Crystal record: TiSn5N8 (F-43m)

This crystal was built from GeSi5N8 (F-43m; itself made from Si3N4 by substitution) by replacing Si by Sn, then replacing Ge by Ti.

The geometry is from PBEsol (VASP, 520 eV cutoff) under symmetry constraints. Values from the machine-learned potential PET-OMAD-S follow a separate relaxation.

Computing times, on virtual CPUs of a shared server
Method | k-points | One run
PBEsol (VASP) | 5×5×5 | 3.1 min on 1 CPU
PET-OMAD-S | n/a | under 1 s on 1 CPU
One run is the wall time to compute the 14-atom cell from scratch, at fixed geometry with those k-points, plus any analysis of its bands, orbitals and charges, which differs between methods.

{"space_group": "F-43m (No. 216)", "abc_angstrom": [8.951, 8.951, 8.951], "angles": [90, 90, 90], "sites": [["N", "16e", 0.1277, 0.1277, 0.8723], ["N", "16e", 0.1161, 0.1161, 0.3839], ["Sn", "16e", 0.1253, 0.1253, 0.6253], ["Sn", "4c", 0.25, 0.25, 0.25], ["Ti", "4a", 0, 0, 0]]}

Ti has 4 N at 1.98 Å.

At 0 K, PET-OMAD-S finds no imaginary vibration at the zone centre.

Property | Method and value
Band gap (eV) | PBEsol gives 1.08
Formation energy (eV/atom) | PBEsol gives −0.168, PET-OMAD-S gives −0.163
Volume per atom (Å³) | PBEsol gives 12.80, PET-OMAD-S gives 12.80
Bulk modulus (GPa) | PET-OMAD-S gives 185
Harmonic-mean electron mass (m_e) | PBEsol gives 0.163

In PBEsol the gap is direct; the valence edge is mainly N p; the conduction edge is mainly Sn s and N s.